Computed properties of MoCuPt (I4mm)

MoCuPt was modelled from MoRhPt (I4mm) by replacing Rh by Cu.

How was it computed?
r2SCAN: meta-GGA DFT (our DFT code), gave the structure
PBEsol: plane-wave DFT (our DFT code), relaxed for itself

Computing times, on virtual CPUs of a shared Intel Xeon server
Method | k-points | One run
r2SCAN (our DFT code) | 13×13×13 | 1.8 min on 1 CPU
PBEsol (our DFT code) | 13×13×13 | 87 s on 1 CPU
rSCAN (GPAW) | 13×13×13 | not given
OFR2 (VASP) | 13×13×13 | not given
HSE06 (our DFT code) | 11×11×11 | 72 s on 6 CPUs
PBEsol+DMFT (w2dynamics) | 18×18×18 | not given
One run is the wall time to compute the 3-atom cell from scratch, at fixed geometry with those k-points, plus any analysis of its bands, orbitals and charges, which differs between methods. DMFT's k-points and times are for primitive cells, which can have fewer atoms, and one run covers its bands and all the iterations of its loop.

The plasma energy is the unscreened one, from the bands' slopes on the Fermi surface, which was sampled on a fine grid of its own, and not on the k-mesh. It is not the plasmon's energy, which is shifted by transitions between bands. Among metals that have been measured, Drude fits to optical data mostly come within 10% of such values for simple and noble metals. They are up to about 40% lower for transition metals and their compounds, and lower still for strongly correlated ones. The mean over directions is a root mean square. Spin-orbit coupling can matter with Pt: in tests on metals with 5d elements, it lowered the plasma energy by 5% typically and 17% at most. The resistivity is only the part that phonons cause in a perfect, ordered crystal, by the Boltzmann equation with harmonic phonons and no thermal expansion. In tests, half of 74 compounds measured 1.1 to 2 times r2SCAN's value, or 1.2 to 2.1 times PBEsol's, in part from their defects. A quarter measured more, carbides often several times as much, and a few about a third less than was computed. Spin-orbit coupling is left out, and can matter with Pt: in tests with Ta, W, Re, Ir and Pt, leaving it out put the resistivity 4 to 36% low. The mean over directions is the inverse of the mean conductivity, and is near a polycrystal's value.

Where are the atoms?
{"space_group": "I4mm (No. 107)", "abc_angstrom": [2.736, 2.736, 11.254], "angles": [90, 90, 90], "sites": [["Mo", "2a", 0, 0, 0.0002], ["Cu", "2a", 0, 0, 0.6638], ["Pt", "2a", 0, 0, 0.327]]}

What is known of its stability?
At 0 K, r2SCAN finds no imaginary vibration in a supercell of 375 atoms.

What does the calculation predict?
Formation energy (eV/atom): r2SCAN gives −0.103, PBEsol gives −0.109
Volume per atom (Å³): r2SCAN gives 14.04, PBEsol gives 13.82
Resistivity from phonons at 300 K (mean over directions), in μΩ cm: r2SCAN gives 16.3, PBEsol gives 13.9
Drude plasma energy (mean over directions), in eV: r2SCAN gives 5.25, PBEsol gives 5.35

It has no band gap in r2SCAN, and the states at the Fermi level are mainly Mo d and Pt d. It has none in HSE06 either. Dynamical mean-field theory (PBEsol+DMFT in w2dynamics; U = 3.2 eV and J = 0.53 eV on Mo d) describes the paramagnet at 600 K. Such results depend on U and J. The paramagnet is a Fermi liquid. It has a mass enhancement of 1.1 and no large unscreened d moment.